Relaxed structures: Cd5Hg2SeTe6

In Cd5Hg2SeTe6, one Te atom in 12 (site 1 of 3) was replaced by P, Sb or Bi. All runs used one cell of 28 atoms, in which the atoms and the lattice relaxed.

Cd5Hg2SeTe6 (Imm2), relaxed in PBE:
{"group": "Imm2", "cell": {"a": 4.648, "b": 32.507, "c": 6.559}, "sites": [["Cd", "2a", 0, 0, 0.0257], ["Cd", "4d", 0, 0.2872, 0.9959], ["Cd", "4d", 0, 0.4335, 0.9959], ["Hg", "4d", 0, 0.1421, 0.9956], ["Se", "2b", 0, 0.5, 0.7484], ["Te", "4d", 0, 0.0686, 0.7506], ["Te", "4d", 0, 0.2146, 0.748], ["Te", "4d", 0, 0.36, 0.7518]]}

P substituting for Te (site 1 of 3) in Cd5Hg2SeTe6 (Imm2), 1 in 12, relaxed in r2SCAN:
28
Lattice="-4.5453 -0.0185 -6.4314 -4.5428 0.0212 6.4297 2.2679 16.0399 3.265" pbc="T T T"
Cd -2.474 13.865 -3.288
Cd -2.285 9.249 -3.165
Hg -2.277 4.489 -3.116
Te -6.817 2.139 -1.623
Te -2.273 2.108 -1.625
Te -2.274 6.869 -1.604
Te -2.2 11.57 -1.58
Se -2.257 15.946 -1.562
Hg -4.547 11.554 -0.031
Cd -4.542 2.069 0.066
Cd -0.004 2.088 0.07
Cd -4.546 6.833 0.071
Cd -0.002 6.883 0.075
Hg -0.003 11.9 0.331
Te -4.548 4.467 1.603
Te 0.003 4.498 1.596
Te -4.546 9.192 1.604
Te -0.001 9.268 1.583
Te -4.548 13.806 1.677
P -0.004 13.918 1.701
Cd -2.08 13.879 3.142
Hg -2.27 4.531 3.301
Cd -2.264 9.272 3.263
Te -2.272 6.898 4.826
Te -2.349 11.588 4.852
Se -2.297 15.953 4.872
Cd -0.004 15.97 6.267
Cd -4.551 15.797 6.406

P substituting for Te (site 1 of 3) in Cd5Hg2SeTe6 (Imm2), 1 in 12, relaxed in PBE:
28
Lattice="-4.5927 -0.0173 -6.5002 -4.5899 0.0189 6.4982 2.2936 16.1855 3.2949" pbc="T T T"
Cd -2.503 13.99 -3.332
Hg -2.3 4.533 -3.161
Cd -2.31 9.325 -3.203
Te -2.296 2.133 -1.638
Te -6.887 2.16 -1.632
Te -2.297 6.931 -1.617
Te -2.227 11.672 -1.608
Se -2.282 16.09 -1.583
Hg -4.593 11.658 -0.031
Cd -4.587 2.089 0.069
Cd -0.005 2.107 0.071
Cd -4.592 6.901 0.068
Cd -0.002 6.951 0.074
Hg -0.003 12.006 0.305
Te -4.593 4.512 1.618
Te 0.002 4.541 1.611
Te -4.592 9.275 1.626
Te 0 9.354 1.602
Te -4.593 13.932 1.694
P -0.002 14.037 1.707
Cd -2.094 14.003 3.167
Hg -2.293 4.569 3.333
Cd -2.285 9.347 3.294
Te -2.295 6.958 4.884
Te -2.366 11.69 4.893
Se -2.315 16.097 4.918
Cd -0.001 16.116 6.339
Cd -4.595 15.944 6.482

Sb substituting for Te (site 1 of 3) in Cd5Hg2SeTe6 (Imm2), 1 in 12, relaxed in r2SCAN:
28
Lattice="-4.5753 -0.0101 -6.4971 -4.5722 0.0134 6.4949 2.2818 16.1408 3.2777" pbc="T T T"
Hg -2.289 4.611 -3.201
Cd -2.295 9.288 -3.231
Cd -2.311 13.956 -3.18
Te -6.86 2.182 -1.643
Te -2.289 2.241 -1.649
Te -2.293 6.939 -1.619
Te -2.222 11.587 -1.6
Se -2.285 16.128 -1.593
Hg -4.579 11.575 -0.05
Cd -4.566 2.137 0.03
Cd -0.01 2.127 0.025
Cd 0 6.84 0.029
Cd -4.579 6.878 0.048
Hg 0 11.725 0.295
Te -4.576 4.519 1.608
Te 0 4.501 1.61
Te -4.576 9.237 1.612
Te -0.002 9.186 1.612
Te -4.58 13.893 1.626
Sb -0.004 14.013 1.702
Hg -2.288 4.563 3.301
Cd -2.285 9.277 3.27
Cd -2.276 13.964 3.316
Te -2.284 6.916 4.867
Te -2.356 11.588 4.891
Se -2.301 16.14 4.901
Cd -0.006 16.113 6.33
Cd -4.58 16.126 6.373

Sb substituting for Te (site 1 of 3) in Cd5Hg2SeTe6 (Imm2), 1 in 12, relaxed in PBE:
28
Lattice="-4.6282 -0.0134 -6.5591 -4.6276 0.0125 6.5587 2.3158 16.2928 3.3116" pbc="T T T"
Cd -2.321 9.362 -3.264
Hg -2.313 4.644 -3.236
Cd -2.329 14.087 -3.216
Te -2.313 2.257 -1.653
Te -6.94 2.203 -1.647
Te -2.316 6.997 -1.63
Te -2.254 11.69 -1.624
Se -2.304 16.274 -1.602
Cd -4.619 2.156 0.035
Cd -0.007 2.151 0.032
Cd -4.63 6.946 0.047
Cd 0.002 6.917 0.032
Hg -4.629 11.679 -0.045
Hg 0 11.837 0.265
Te -4.628 4.564 1.625
Te 0.002 4.552 1.627
Te -4.627 9.318 1.637
Te -0.001 9.281 1.631
Te -4.626 14.019 1.649
Sb 0.002 14.134 1.722
Hg -2.314 4.605 3.33
Cd -2.308 9.356 3.303
Cd -2.296 14.095 3.344
Te -2.31 6.98 4.923
Te -2.374 11.694 4.934
Se -2.317 16.288 4.954
Cd -4.624 16.277 6.447
Cd 0.002 16.267 6.408

Bi substituting for Te (site 1 of 3) in Cd5Hg2SeTe6 (Imm2), 1 in 12, relaxed in r2SCAN:
28
Lattice="-4.5491 0.0014 -6.5707 -4.546 0.0016 6.5686 2.2694 16.1546 3.2856" pbc="T T T"
Se -4.559 0.024 -4.945
Hg -2.276 4.648 -3.259
Cd -2.283 9.285 -3.285
Cd -2.248 13.95 -3.159
Te -6.822 2.207 -1.67
Te -2.276 2.276 -1.692
Te -2.278 6.953 -1.649
Te -2.202 11.573 -1.627
Hg -4.551 11.557 -0.066
Cd -0.018 2.142 0.001
Cd -4.533 2.164 0.008
Cd 0 6.815 0.012
Cd -4.552 6.883 0.034
Hg 0.002 11.67 0.307
Se -4.539 0.03 1.621
Te -4.548 4.53 1.609
Te -0.001 4.494 1.615
Te -0.002 9.144 1.625
Te -4.549 9.238 1.615
Te -4.553 13.911 1.606
Bi -0.003 14.078 1.673
Cd -6.823 0.065 3.062
Hg -2.276 4.575 3.319
Cd -2.27 9.257 3.292
Cd -2.312 13.951 3.411
Te -2.272 6.91 4.912
Te -2.346 11.563 4.936
Cd -0.006 16.152 6.39

Bi substituting for Te (site 1 of 3) in Cd5Hg2SeTe6 (Imm2), 1 in 12, relaxed in PBE:
28
Lattice="-4.6006 0.0025 -6.6379 -4.5985 -0.0003 6.6365 2.2965 16.3132 3.3155" pbc="T T T"
Se -4.612 0.029 -4.992
Hg -2.3 4.683 -3.296
Cd -2.311 9.362 -3.323
Cd -2.268 14.092 -3.189
Te -6.899 2.236 -1.68
Te -2.301 2.295 -1.701
Te -2.303 7.016 -1.663
Te -2.239 11.682 -1.655
Hg -4.603 11.667 -0.06
Cd -4.583 2.19 0.008
Cd -0.017 2.171 0.003
Cd 0 6.894 0.01
Cd -4.603 6.954 0.026
Hg -0.001 11.774 0.267
Se -4.588 0.033 1.642
Te 0 4.547 1.63
Te -4.601 4.58 1.624
Te -0.003 9.24 1.644
Te -4.601 9.325 1.638
Te -4.604 14.05 1.624
Bi -0.001 14.2 1.679
Cd -2.3 0.004 3.149
Cd -6.899 0.064 3.102
Hg -2.301 4.62 3.342
Cd -2.295 9.337 3.322
Cd -2.339 14.091 3.447
Te -2.299 6.977 4.966
Te -2.364 11.673 4.977
